Relaxed structures: BiSbS3

In BiSbS3, one Bi atom in 6 (3-fold site) was replaced by Cd, Hf or Pb. All runs used one cell of 30 atoms, in which the atoms and the lattice relaxed.

BiSbS3 (Cm), relaxed in PBE+D3(BJ) (VASP):
{"group": "Cm", "cell": {"a": 14.321, "b": 3.842, "c": 8.829, "beta": 94.25}, "sites": [["Bi", "2a", 0.0258, 0, 0.8033], ["Bi", "2a", 0.2714, 0.5, 0.7874], ["S", "2a", 0.0565, 0.5, 0.3605], ["S", "2a", 0.1465, 0.5, 0.9961], ["S", "2a", 0.167, 0, 0.6299], ["S", "2a", 0.3331, 0.5, 0.3519], ["S", "2a", 0.3546, 0, 0.0097], ["S", "2a", 0.43, 0, 0.6532], ["Sb", "2a", 0.235, 0, 0.1984], ["Sb", "2a", 0.4802, 0.5, 0.2096]]}

Cd substituting for Bi (3-fold site) in BiSbS3 (Cm), 1 in 6, spin-polarized, relaxed in PBE+D3(BJ) (VASP):
30
Lattice="0.6903 0 -8.5498 7.1859 -5.7574 0.1662 -7.1859 -5.7574 -0.1662" pbc="T T T"
S -1.397 -9.712 -8.494
S -1.397 -1.803 -8.494
Bi 0.102 -7.716 -6.948
Bi 0.102 -3.799 -6.948
Bi -3.507 -5.757 -6.826
Bi 3.772 -7.646 -6.547
Bi 3.772 -3.869 -6.547
Cd 7.109 -5.757 -6.379
S 1.397 -9.601 -5.682
S 1.397 -1.913 -5.682
S 1.307 -5.757 -5.589
S -2.026 -7.667 -5.416
S -2.026 -3.848 -5.416
S 4.947 -5.757 -5.063
S -4.432 -5.757 -3.197
S -0.434 -9.62 -3.107
S -0.454 -5.757 -3.122
S -0.434 -1.895 -3.107
S 2.715 -7.679 -3.033
S 2.715 -3.836 -3.033
Sb -3.148 -7.68 -1.854
Sb -6.623 -5.757 -1.878
Sb -3.148 -3.834 -1.854
Sb 0.54 -7.689 -1.787
Sb 0.54 -3.826 -1.787
Sb 4.034 -5.757 -1.623
S 2.15 -9.581 -0.085
S -2.16 -5.757 -0.057
S 2.103 -5.757 -0.057
S 2.15 -1.934 -0.085

Hf substituting for Bi (3-fold site) in BiSbS3 (Cm), 1 in 6, relaxed in PBE+D3(BJ) (VASP):
30
Lattice="0.7888 0 -8.5178 7.2054 -5.8217 0.0854 -7.2054 -5.8217 -0.0854" pbc="T T T"
S -1.338 -5.822 -8.498
S -1.238 -9.905 -8.352
S -1.238 -1.738 -8.352
Bi 0.165 -7.754 -6.884
Bi 0.165 -3.889 -6.884
Bi -3.409 -5.822 -6.746
Hf 7.053 -5.822 -6.687
Bi 3.87 -7.751 -6.593
Bi 3.87 -3.892 -6.593
S 1.35 -9.944 -5.835
S 1.35 -1.7 -5.835
S 1.477 -5.822 -5.586
S -1.995 -7.752 -5.328
S -1.995 -3.892 -5.328
S 5.204 -5.822 -5.124
S 2.752 -7.785 -3.074
S -4.433 -5.822 -3.071
S 2.752 -3.859 -3.074
S -0.419 -9.754 -2.956
S -0.477 -5.822 -3.045
S -0.419 -1.889 -2.956
Sb -3.127 -7.735 -1.874
Sb -3.127 -3.909 -1.874
Sb 3.989 -5.822 -1.791
Sb 0.53 -7.751 -1.729
Sb -6.677 -5.822 -1.677
Sb 0.53 -3.892 -1.729
S 2.254 -9.644 -0.099
S 2.16 -5.822 -0.094
S 2.254 -1.999 -0.099

Pb substituting for Bi (3-fold site) in BiSbS3 (Cm), 1 in 6, spin-polarized, relaxed in PBE+D3(BJ) (VASP):
30
Lattice="0.6357 0 -8.606 7.2035 -5.7803 0.2132 -7.2035 -5.7803 -0.2132" pbc="T T T"
S -1.54 -5.78 -8.655
Bi 0.085 -7.726 -6.933
Bi 0.085 -3.835 -6.933
Bi -3.484 -5.78 -6.842
Pb 7.327 -5.78 -6.801
Bi 3.744 -7.686 -6.593
Bi 3.744 -3.875 -6.593
S 1.35 -9.545 -5.551
S 1.306 -5.78 -5.61
S 1.35 -2.016 -5.551
S -2.084 -7.697 -5.449
S -2.084 -3.863 -5.449
S 5.095 -5.78 -5.232
S -4.508 -5.78 -3.253
S -0.464 -9.615 -3.122
S -0.512 -5.78 -3.081
S -0.464 -1.946 -3.122
S 2.7 -7.69 -3.009
S 2.7 -3.87 -3.009
Sb -6.665 -5.78 -1.993
Sb -3.205 -7.714 -1.837
Sb 0.513 -7.704 -1.765
Sb 0.513 -3.857 -1.765
Sb -3.205 -3.847 -1.837
Sb 4.003 -5.78 -1.654
S -2.168 -9.602 -0.073
S -2.168 -1.959 -0.073
S 2.087 -9.649 -0.034
S 2.125 -5.78 -0.025
S 2.087 -1.911 -0.034
